Relaxed structures: YCr2O6

In YCr2O6, one Cr atom in 6 was replaced by Ti, Mn or Ni. All runs used one cell of 27 atoms, in which the atoms and the lattice relaxed.

Ti substituting for Cr in YCr2O6 (P-31m), 1 in 6, spin-polarized, relaxed in r2SCAN:
{"group": "R32", "cell": {"a": 8.577, "c": 14.46}, "sites": [["Cr", "6c", 0, 0, 0.327], ["Cr", "9d", 0, 0.3356, 0], ["O", "18f", 0.086, 0.2096, 0.4025], ["O", "18f", 0.0876, 0.2171, 0.074], ["O", "18f", 0.0881, 0.2101, 0.7385], ["Ti", "3a", 0, 0, 0], ["Y", "9e", 0, 0.6724, 0.5]]}

Ti substituting for Cr in YCr2O6 (P-31m), 1 in 6, spin-polarized, relaxed in PBEsol:
{"group": "R32", "cell": {"a": 8.534, "c": 14.382}, "sites": [["Cr", "6c", 0, 0, 0.3328], ["Cr", "9d", 0, 0.3348, 0], ["O", "18f", 0.0855, 0.2097, 0.7373], ["O", "18f", 0.0865, 0.217, 0.0749], ["O", "18f", 0.0891, 0.2101, 0.4037], ["Ti", "3a", 0, 0, 0], ["Y", "9e", 0, 0.666, 0.5]]}

Mn substituting for Cr in YCr2O6 (P-31m), 1 in 6, spin-polarized, relaxed in r2SCAN:
{"group": "R32", "cell": {"a": 8.528, "c": 14.443}, "sites": [["Cr", "6c", 0, 0, 0.3347], ["Cr", "9d", 0, 0.3301, 0], ["Mn", "3a", 0, 0, 0], ["O", "18f", 0.0832, 0.2096, 0.7376], ["O", "18f", 0.0847, 0.2091, 0.4052], ["O", "18f", 0.0878, 0.2101, 0.072], ["Y", "9e", 0, 0.6662, 0.5]]}

Mn substituting for Cr in YCr2O6 (P-31m), 1 in 6, spin-polarized, relaxed in PBEsol:
{"group": "R32", "cell": {"a": 8.486, "c": 14.378}, "sites": [["Cr", "6c", 0, 0, 0.1661], ["Cr", "9e", 0, 0.3308, 0.5], ["Mn", "3b", 0, 0, 0.5], ["O", "18f", 0.085, 0.2101, 0.2379], ["O", "18f", 0.085, 0.2094, 0.9051], ["O", "18f", 0.0878, 0.2102, 0.5722], ["Y", "9d", 0, 0.6666, 0]]}

Ni substituting for Cr in YCr2O6 (P-31m), 1 in 6, spin-polarized, relaxed in r2SCAN:
{"group": "R32", "cell": {"a": 8.5, "c": 14.45}, "sites": [["Cr", "6c", 0, 0, 0.336], ["Cr", "9d", 0, 0.3263, 0], ["Ni", "3a", 0, 0, 0], ["O", "18f", 0.0825, 0.2096, 0.7375], ["O", "18f", 0.0829, 0.2089, 0.4061], ["O", "18f", 0.0889, 0.2081, 0.0709], ["Y", "9e", 0, 0.6657, 0.5]]}

Ni substituting for Cr in YCr2O6 (P-31m), 1 in 6, spin-polarized, relaxed in PBEsol:
{"group": "R32", "cell": {"a": 8.469, "c": 14.372}, "sites": [["Cr", "6c", 0, 0, 0.1652], ["Cr", "9e", 0, 0.3271, 0.5], ["Ni", "3b", 0, 0, 0.5], ["O", "18f", 0.0835, 0.2096, 0.238], ["O", "18f", 0.0838, 0.2091, 0.9056], ["O", "18f", 0.0889, 0.2097, 0.5714], ["Y", "9d", 0, 0.6663, 0]]}
